Computed properties of Bi2CuAgO4 (P-6m2)

This crystal was derived from YCuO2 (P63/mmc) by making a 1 + 1 superlattice of Cu and Ag (0001) planes, then replacing Y by Bi.

r2SCAN: meta-GGA DFT (VASP), gave the structure
G0W0@PBE: many-body GW (ABINIT), at the r2SCAN geometry

Computing times, on virtual CPUs of a shared Intel Xeon server
Method | k-points | One run
r2SCAN (VASP) | 8×8×2 | not given
HSE06 (VASP) | 4×4×1 | not given
B3PW91 (VASP) | 5×5×1 | not given
G0W0@PBE (ABINIT) | 4×4×1 | 40 min on 8 CPUs
evGW0@r2SCAN (VASP) | 6×6×1 | not given
One run is the wall time to compute the 8-atom cell from scratch, at fixed geometry with those k-points, plus any analysis of its bands, orbitals and charges, which differs between methods. Semilocal runs correct the energies, forces and stresses of HSE06 (VASP) for a coarse k-mesh, and a single run's time leaves them out.

A machine-learned potential finds that this structure, once disturbed, distorts and gains at least 29 meV per atom. The G0W0@PBE k-mesh misses a band edge, which was reached by a step of 0.14 eV along the r2SCAN bands. Spin-orbit coupling is left out of the properties listed below, though the crystal holds Bi.

data_Bi2CuAgO4
_symmetry_space_group_name_H-M 'P-6m2'
_symmetry_Int_Tables_number 187
_cell_length_a 3.687
_cell_length_b 3.687
_cell_length_c 12.13
_cell_angle_alpha 90
_cell_angle_beta 90
_cell_angle_gamma 120
loop_
_atom_site_label
_atom_site_fract_x
_atom_site_fract_y
_atom_site_fract_z
O1 0.6667 0.3333 0.1695
O2 0.3333 0.6667 0.3507
Ag1 0.6667 0.3333 0
Cu1 0.3333 0.6667 0.5
Bi1 0 0 0.2599

At 0 K, PBEsol in the program VASP finds no imaginary vibration at the zone centre, though the hybrid HSE06 in the program VASP finds a vibration that is very soft or unstable.

Property | Method and value
Band gap (eV) | r2SCAN gives 0.72, G0W0@PBE gives 0.90
Formation energy (eV/atom) | r2SCAN gives −0.855
Volume per atom (Å³) | r2SCAN gives 17.85
Bulk modulus (GPa) | r2SCAN gives 104

In r2SCAN the gap is indirect; the valence edge is mainly O p and Cu d; the conduction edge is mainly Bi p. The self-consistent evGW0@r2SCAN in the program VASP gives a band gap of 1.12 eV. The hybrid B3PW91 in the program VASP disagrees on the band gap, giving 1.96 eV. The hybrid HSE06 in the program VASP disagrees on the band gap, giving 1.59 eV. mBJ in the program VASP has no result, as it failed a test of convergence.